Relaxed structures: Al3P2As

Hydrostatic pressure was applied to Al3P2As. The atoms and the lattice relaxed at each pressure.

Al3P2As (P3m1), at 1 GPa, relaxed in r2SCAN (VASP):
{"group": "P3m1", "cell": {"a": 3.902, "c": 9.559}, "sites": [["Al", "1a", 0, 0, 0.9936], ["Al", "1b", "1/3", "2/3", 0.3398], ["Al", "1c", "2/3", "1/3", 0.6667], ["As", "1a", 0, 0, 0.2492], ["P", "1b", "1/3", "2/3", 0.5867], ["P", "1c", "2/3", "1/3", 0.914]]}

Al3P2As (P3m1), at 1 GPa, relaxed in LDA (GPAW):
{"group": "P3m1", "cell": {"a": 3.876, "c": 9.494}, "sites": [["Al", "1a", 0, 0, 0.9936], ["Al", "1b", "1/3", "2/3", 0.3398], ["Al", "1c", "2/3", "1/3", 0.6667], ["As", "1a", 0, 0, 0.249], ["P", "1b", "1/3", "2/3", 0.5869], ["P", "1c", "2/3", "1/3", 0.914]]}

Al3P2As (P3m1), at 2 GPa, relaxed in r2SCAN (VASP):
{"group": "P3m1", "cell": {"a": 3.888, "c": 9.524}, "sites": [["Al", "1a", 0, 0, 0.9936], ["Al", "1b", "1/3", "2/3", 0.3398], ["Al", "1c", "2/3", "1/3", 0.6667], ["As", "1a", 0, 0, 0.2491], ["P", "1b", "1/3", "2/3", 0.5868], ["P", "1c", "2/3", "1/3", 0.914]]}

Al3P2As (P3m1), at 2 GPa, relaxed in LDA (GPAW):
{"group": "P3m1", "cell": {"a": 3.862, "c": 9.459}, "sites": [["Al", "1a", 0, 0, 0.9935], ["Al", "1b", "1/3", "2/3", 0.3399], ["Al", "1c", "2/3", "1/3", 0.6666], ["As", "1a", 0, 0, 0.249], ["P", "1b", "1/3", "2/3", 0.587], ["P", "1c", "2/3", "1/3", 0.914]]}

Al3P2As (P3m1), at 3 GPa, relaxed in r2SCAN (VASP):
{"group": "P3m1", "cell": {"a": 3.875, "c": 9.491}, "sites": [["Al", "1a", 0, 0, 0.9936], ["Al", "1b", "1/3", "2/3", 0.3398], ["Al", "1c", "2/3", "1/3", 0.6667], ["As", "1a", 0, 0, 0.249], ["P", "1b", "1/3", "2/3", 0.5868], ["P", "1c", "2/3", "1/3", 0.914]]}

Al3P2As (P3m1), at 3 GPa, relaxed in PBEsol (Quantum ESPRESSO):
{"group": "P3m1", "cell": {"a": 3.871, "c": 9.482}, "sites": [["Al", "1a", 0, 0, 0.9931], ["Al", "1b", "1/3", "2/3", 0.3403], ["Al", "1c", "2/3", "1/3", 0.6666], ["As", "1a", 0, 0, 0.2488], ["P", "1b", "1/3", "2/3", 0.5872], ["P", "1c", "2/3", "1/3", 0.9139]]}

Al3P2As (P3m1), at 3 GPa, relaxed in LDA (GPAW):
{"group": "P3m1", "cell": {"a": 3.849, "c": 9.426}, "sites": [["Al", "1a", 0, 0, 0.9935], ["Al", "1b", "1/3", "2/3", 0.3399], ["Al", "1c", "2/3", "1/3", 0.6666], ["As", "1a", 0, 0, 0.2489], ["P", "1b", "1/3", "2/3", 0.587], ["P", "1c", "2/3", "1/3", 0.9141]]}
